Relaxed structures: RbNaF2

One point defect at a time was put into RbNaF2: F vacancy; Na interstitial. The perfect cell has 28 atoms. Its lattice was held, and the atoms relaxed.

RbNaF2 (R-3m), relaxed in r2SCAN (VASP):
{"group": "R-3m", "cell": {"a": 3.563, "c": 18.213}, "sites": [["F", "6c", 0, 0, 0.2658], ["Na", "3a", 0, 0, 0], ["Rb", "3b", 0, 0, 0.5]]}

A neutral F vacancy in RbNaF2 (R-3m), 28-atom cell, spin-polarized, relaxed in r2SCAN (VASP):
{"group": "R3", "cell": {"a": 9.426, "c": 18.213}, "sites": [["F", "3a", 0, 0, 0.8778], ["F", "9b", 0.0452, 0.2354, 0.0765], ["F", "9b", 0.0539, 0.2406, 0.5423], ["F", "9b", 0.1433, 0.71, 0.4082], ["F", "9b", 0.1454, 0.7163, 0.8779], ["Na", "3a", 0, 0, 0.1438], ["Na", "9b", 0.044, 0.2349, 0.8091], ["Na", "9b", 0.1305, 0.7156, 0.1446], ["Rb", "3a", 0, 0, 0.6406], ["Rb", "9b", 0.0497, 0.2471, 0.3078], ["Rb", "9b", 0.1419, 0.7113, 0.6437]]}

A neutral F vacancy in RbNaF2 (R-3m), 28-atom cell, spin-polarized, relaxed in PBE (GPAW):
{"group": "R3", "cell": {"a": 9.704, "c": 18.428}, "sites": [["F", "3a", 0, 0, 0.8787], ["F", "9b", 0.0461, 0.236, 0.075], ["F", "9b", 0.0533, 0.241, 0.5438], ["F", "9b", 0.1429, 0.7103, 0.4067], ["F", "9b", 0.1449, 0.7156, 0.8793], ["Na", "3a", 0, 0, 0.1437], ["Na", "9b", 0.0424, 0.2341, 0.8088], ["Na", "9b", 0.1281, 0.7163, 0.1451], ["Rb", "3a", 0, 0, 0.6401], ["Rb", "9b", 0.0489, 0.2455, 0.3078], ["Rb", "9b", 0.1425, 0.712, 0.6436]]}

A neutral Na interstitial in RbNaF2 (R-3m), 28-atom cell, relaxed in r2SCAN (VASP):
{"group": "R3", "cell": {"a": 9.426, "c": 18.213}, "sites": [["F", "3a", 0, 0, 0.0345], ["F", "3a", 0, 0, 0.5659], ["F", "9b", 0.0402, 0.2429, 0.6885], ["F", "9b", 0.0596, 0.2322, 0.2258], ["F", "9b", 0.136, 0.6998, 0.5606], ["F", "9b", 0.143, 0.7032, 0.0304], ["Na", "3a", 0, 0, 0.2947], ["Na", "3a", 0, 0, 0.9225], ["Na", "9b", 0.0365, 0.445, 0.6311], ["Na", "9b", 0.1339, 0.7107, 0.2919], ["Rb", "3a", 0, 0, 0.768], ["Rb", "9b", 0.0462, 0.2363, 0.4664], ["Rb", "9b", 0.1452, 0.7197, 0.7909]]}

A neutral Na interstitial in RbNaF2 (R-3m), 28-atom cell, relaxed in PBE (GPAW):
{"group": "R3", "cell": {"a": 9.704, "c": 18.428}, "sites": [["F", "3a", 0, 0, 0.0386], ["F", "3a", 0, 0, 0.5637], ["F", "9b", 0.0377, 0.2425, 0.69], ["F", "9b", 0.0607, 0.2327, 0.2239], ["F", "9b", 0.1364, 0.6954, 0.5587], ["F", "9b", 0.1448, 0.7045, 0.0319], ["Na", "3a", 0, 0, 0.294], ["Na", "3a", 0, 0, 0.9258], ["Na", "9b", 0.0294, 0.4398, 0.6315], ["Na", "9b", 0.1318, 0.7106, 0.2911], ["Rb", "3a", 0, 0, 0.767], ["Rb", "9b", 0.0482, 0.2376, 0.4671], ["Rb", "9b", 0.1454, 0.7206, 0.7904]]}
